Relaxed structures: PdAl2

One point defect at a time was put into PdAl2: Al vacancy; N interstitial. The perfect cell has 48 atoms. Its lattice was held, and the atoms relaxed.

A neutral Al vacancy in PdAl2 (Fm-3m), 48-atom cell, relaxed in r2SCAN (VASP):
{"group": "I-43m", "cell": {"a": 11.801}, "sites": [["Al", "6b", 0, 0, 0.5], ["Al", "8c", 0.2439, 0.2439, 0.2439], ["Al", "12d", 0, 0.25, 0.5], ["Al", "12e", 0, 0, 0.2564], ["Al", "24g", 0.0027, 0.2474, 0.7526], ["Pd", "8c", 0.1189, 0.1189, 0.1189], ["Pd", "24g", 0.1235, 0.3723, 0.3723]]}

A neutral Al vacancy in PdAl2 (Fm-3m), 48-atom cell, relaxed in PBEsol (VASP):
{"group": "I-43m", "cell": {"a": 11.777}, "sites": [["Al", "6b", 0, 0, 0.5], ["Al", "8c", 0.2438, 0.2438, 0.2438], ["Al", "12d", 0, 0.25, 0.5], ["Al", "12e", 0, 0, 0.2556], ["Al", "24g", 0.0025, 0.2475, 0.7526], ["Pd", "8c", 0.1184, 0.1184, 0.1184], ["Pd", "24g", 0.1237, 0.3724, 0.3724]]}

A neutral N interstitial in PdAl2 (Fm-3m), 48-atom cell, relaxed in r2SCAN (VASP):
{"group": "I4mm", "cell": {"a": 11.801, "c": 11.801}, "sites": [["Al", "8c", 0.1186, 0.1186, 0.3878], ["Al", "8c", 0.1282, 0.1282, 0.8659], ["Al", "8c", 0.1285, 0.1285, 0.1054], ["Al", "8c", 0.1299, 0.1299, 0.6306], ["Al", "16e", 0.1218, 0.3732, 0.1255], ["Al", "16e", 0.122, 0.371, 0.3721], ["N", "2a", 0, 0, 0.3793], ["Pd", "2a", 0, 0, 0.2039], ["Pd", "2a", 0, 0, 0.7469], ["Pd", "4b", 0, 0.5, 0.2502], ["Pd", "8c", 0.2389, 0.2389, 0.2496], ["Pd", "8d", 0, 0.254, 0.5057], ["Pd", "8d", 0, 0.2543, 0.9898]]}

A neutral N interstitial in PdAl2 (Fm-3m), 48-atom cell, relaxed in PBEsol (VASP):
{"group": "I4mm", "cell": {"a": 11.777, "c": 11.777}, "sites": [["Al", "8c", 0.1193, 0.1193, 0.3859], ["Al", "8c", 0.1278, 0.1278, 0.8664], ["Al", "8c", 0.128, 0.128, 0.1071], ["Al", "8c", 0.1294, 0.1294, 0.6296], ["Al", "16e", 0.122, 0.3732, 0.1252], ["Al", "16e", 0.1222, 0.3715, 0.372], ["N", "2a", 0, 0, 0.383], ["Pd", "2a", 0, 0, 0.2082], ["Pd", "2a", 0, 0, 0.7465], ["Pd", "4b", 0, 0.5, 0.2498], ["Pd", "8c", 0.2399, 0.2399, 0.2494], ["Pd", "8d", 0, 0.2539, 0.9902], ["Pd", "8d", 0, 0.2541, 0.5051]]}
